Relaxed structures: GeSiN2O

In GeSiN2O, every Ge atom was replaced by Ti, Zr, Sn or Hf. Each began in the structure of GeSiN2O, and the atoms and the lattice relaxed within its symmetry.

ZrSiN2O (Cc), held on the lattice of GeSiN2O, relaxed in PBEsol:
{"group": "Cc", "cell": {"a": 9.142, "b": 5.646, "c": 4.991, "beta": 90.71}, "sites": [["N", "4a", 0.1939, 0.1268, 0.8082], ["N", "4a", 0.3061, 0.4585, 0.4597], ["O", "4a", 0.4849, 0.1678, 0.7793], ["Si", "4a", 0.3345, 0.3149, 0.7462], ["Zr", "4a", 0.1807, 0.2211, 0.2139]]}
